Cubic Ni4In3Ga from first principles

This crystal was built from NiIn (Pm-3m) by replacing 25% of the In by Ga in an ordered pattern.

Method
VASP relaxed the cell in r2SCAN, with PBE PAW potentials (Ni, Ga_d, In_d), a 450 eV cutoff, Gaussian smearing of 0.1 eV. That geometry also served for the hybrid HSE06 (VASP) and the hybrid N12-SX (VASP). A copy was also relaxed with PBEsol (VASP).

Computing times, on virtual CPUs of a shared Intel Xeon server
Method | k-points | One run
r2SCAN (VASP) | 8×8×8 | 3.7 min on 2 CPUs
PBEsol (VASP) | 8×8×8 | 68 s on 1 CPU
SCAN (VASP) | 8×8×8 | 16 min on 1 CPU
HSE06 (VASP) | 6×6×6 | 14 min on 16 CPUs
N12-SX (VASP) | 6×6×6 | 13 min on 16 CPUs
One run is the wall time to compute the 8-atom cell from scratch, at fixed geometry with those k-points, plus any analysis of its bands, orbitals and charges, which differs between methods. HSE06 (VASP) takes its exact exchange from every second k-point along each axis. N12-SX (VASP) takes its exact exchange from every second k-point along each axis.

The properties listed below are for a state with no moment on Ni. HSE06 tends to make a metal's bands too wide and its moments too large, so a GGA is often nearer to measurement. N12-SX tends to make a metal's bands too wide and its moments too large, so a GGA is often nearer to measurement. N12-SX is a screened hybrid of the Minnesota family, on a nonseparable gradient form that was fitted to molecules and solids. The density of states is a broadened average over interpolated bands, and can be 20% or more from the value at the Fermi level itself.

Structure
Cubic, Im-3m (No. 229), with a = 6.131 Å
Ni 8c (1/4, 1/4, 1/4)
Ga 2a (0, 0, 0)
In 6b (0, 0, 1/2)

Properties
Property | Method and value
Formation energy (eV/atom) | r2SCAN gives −0.145, PBEsol gives −0.172
Volume per atom (Å³) | r2SCAN gives 14.40, PBEsol gives 14.21
Bulk modulus (GPa) | PBEsol gives 145
Density of states within 0.4 eV of E_F (states/eV per atom) | r2SCAN gives 0.46, HSE06 gives 0.34, PBEsol gives 0.48, N12-SX gives 0.35

It has no band gap in r2SCAN, and the states at the Fermi level are mainly Ni d. It has none in HSE06 or N12-SX either.

Stability
At 0 K, PBEsol finds it unstable, with imaginary vibration at the zone centre (down to 31i cm⁻¹).